Relaxed structures: Hf3NbC4

One point defect at a time was put into Hf3NbC4: C vacancy (next to 5 Hf and 1 Nb); Hf vacancy (site 1 of 2); C interstitial. The perfect cell has 32 atoms. Its lattice was held, and the atoms relaxed.

A neutral C vacancy (next to 5 Hf and 1 Nb) in Hf3NbC4 (Cmmm), 32-atom cell, relaxed in r2SCAN:
{"group": "Imm2", "cell": {"a": 6.505, "b": 12.998, "c": 9.182}, "sites": [["C", "2a", 0, 0, 0.2532], ["C", "2a", 0, 0, 0.7474], ["C", "2b", 0, 0.5, 0.2525], ["C", "4d", 0, 0.2471, 0.2517], ["C", "4d", 0, 0.2507, 0.7474], ["C", "8e", 0.243, 0.3758, 0.5013], ["C", "8e", 0.2466, 0.1243, 0.4992], ["Hf", "2a", 0, 0, 0.0012], ["Hf", "2b", 0, 0.5, 0.0101], ["Hf", "4d", 0, 0.2516, 0.9969], ["Hf", "8e", 0.2423, 0.129, 0.2511], ["Hf", "8e", 0.2475, 0.1251, 0.7494], ["Nb", "2a", 0, 0, 0.4985], ["Nb", "2b", 0, 0.5, 0.4848], ["Nb", "4d", 0, 0.2531, 0.5047]]}

A neutral C vacancy (next to 5 Hf and 1 Nb) in Hf3NbC4 (Cmmm), 32-atom cell, relaxed in PBEsol:
{"group": "Imm2", "cell": {"a": 6.458, "b": 12.913, "c": 9.119}, "sites": [["C", "2a", 0, 0, 0.2532], ["C", "2a", 0, 0, 0.7472], ["C", "2b", 0, 0.5, 0.2525], ["C", "4d", 0, 0.2471, 0.252], ["C", "4d", 0, 0.2506, 0.7473], ["C", "8e", 0.2429, 0.3758, 0.5012], ["C", "8e", 0.2463, 0.1244, 0.4992], ["Hf", "2a", 0, 0, 0.0011], ["Hf", "2b", 0, 0.5, 0.0096], ["Hf", "4d", 0, 0.2514, 0.9972], ["Hf", "8e", 0.243, 0.1287, 0.251], ["Hf", "8e", 0.2478, 0.1251, 0.7495], ["Nb", "2a", 0, 0, 0.4986], ["Nb", "2b", 0, 0.5, 0.4856], ["Nb", "4d", 0, 0.2527, 0.5043]]}

A neutral Hf vacancy (site 1 of 2) in Hf3NbC4 (Cmmm), 32-atom cell, relaxed in r2SCAN (doubtful: the cell's symmetry or starting geometry may have kept it from a lower structure):
{"group": "Immm", "cell": {"a": 6.505, "b": 9.182, "c": 12.998}, "sites": [["C", "4g", 0, 0.2647, 0], ["C", "4h", 0, 0.2553, 0.5], ["C", "8l", 0, 0.2512, 0.2485], ["C", "8m", 0.2318, 0.5, 0.3692], ["C", "8m", 0.2484, 0.5, 0.1244], ["Hf", "2c", 0, 0, 0.5], ["Hf", "4i", 0, 0, 0.2489], ["Hf", "16o", 0.2466, 0.2461, 0.1234], ["Nb", "2b", 0, 0.5, 0.5], ["Nb", "2d", 0, 0.5, 0], ["Nb", "4j", 0, 0.5, 0.2505]]}

A neutral Hf vacancy (site 1 of 2) in Hf3NbC4 (Cmmm), 32-atom cell, relaxed in PBEsol (doubtful: the cell's symmetry or starting geometry may have kept it from a lower structure):
{"group": "Immm", "cell": {"a": 6.458, "b": 9.119, "c": 12.913}, "sites": [["C", "4g", 0, 0.2633, 0], ["C", "4h", 0, 0.2547, 0.5], ["C", "8l", 0, 0.2518, 0.249], ["C", "8m", 0.2338, 0.5, 0.3705], ["C", "8m", 0.2471, 0.5, 0.1246], ["Hf", "2c", 0, 0, 0.5], ["Hf", "4i", 0, 0, 0.2484], ["Hf", "16o", 0.2475, 0.2463, 0.1237], ["Nb", "2b", 0, 0.5, 0.5], ["Nb", "2d", 0, 0.5, 0], ["Nb", "4j", 0, 0.5, 0.2492]]}

A neutral C interstitial in Hf3NbC4 (Cmmm), 32-atom cell, relaxed in r2SCAN:
33
Lattice="6.5052 0 0 -3.2526 -4.5909 -6.4988 -3.2526 4.5909 -6.4988" pbc="T T T"
C -4.847 -0.017 -11.418
C -1.658 -0.017 -11.418
Nb -3.253 -0.034 -9.849
Hf 0 -0.012 -9.791
C 0 2.26 -9.7
C -1.627 0.046 -8.227
C 1.627 0.046 -8.227
Hf -1.591 2.375 -8.189
Hf 1.591 2.375 -8.189
Hf -1.619 -2.258 -8.138
Hf 1.619 -2.258 -8.138
Nb -3.253 0.285 -6.922
Hf 0 0.014 -6.565
C -3.253 2.361 -6.566
Hf -3.253 -4.579 -6.5
C 0 -2.291 -6.506
C 0 2.315 -6.516
C 3.253 -2.035 -6.401
C 3.253 -0.801 -5.234
C -1.87 -0.063 -4.984
C 1.87 -0.063 -4.984
Hf -1.628 2.291 -4.912
Hf 1.628 2.291 -4.912
Hf -1.579 -2.363 -4.849
Hf 1.579 -2.363 -4.849
C 0 -2.278 -3.293
C 0 2.309 -3.294
C 3.253 2.272 -3.253
Hf 0 0.019 -3.226
Nb 3.253 0.037 -3.125
C 1.629 0.065 -1.633
C 4.876 0.065 -1.633
Nb 3.253 0.005 -0.021

A neutral C interstitial in Hf3NbC4 (Cmmm), 32-atom cell, relaxed in PBEsol:
33
Lattice="6.4578 0 0 -3.2289 -4.5593 -6.4564 -3.2289 4.5593 -6.4564" pbc="T T T"
C -4.809 -0.02 -11.345
C -1.649 -0.02 -11.345
Nb -3.229 -0.03 -9.779
Hf 0 -0.013 -9.733
C 0 2.251 -9.644
C -1.614 0.047 -8.177
C 1.614 0.047 -8.177
Hf -1.611 -2.239 -8.085
Hf 1.611 -2.239 -8.085
Hf -1.582 2.359 -8.132
Hf 1.582 2.359 -8.132
Nb -3.229 0.282 -6.871
Hf -3.229 -4.537 -6.46
C 0 -2.278 -6.464
Hf 0 0.014 -6.522
C 0 2.305 -6.475
C -3.229 2.351 -6.522
C 3.229 -2.011 -6.356
C 3.229 -0.815 -5.188
C -1.86 -0.066 -4.953
C 1.86 -0.066 -4.953
Hf -1.618 2.274 -4.881
Hf 1.618 2.274 -4.881
Hf -1.563 -2.353 -4.816
Hf 1.563 -2.353 -4.816
C 0 -2.268 -3.266
C 0 2.296 -3.273
Hf 0 0.018 -3.217
C 3.229 2.256 -3.233
Nb 3.229 0.038 -3.102
C 1.619 0.065 -1.622
C 4.839 0.065 -1.622
Nb 3.229 0.007 -0.022
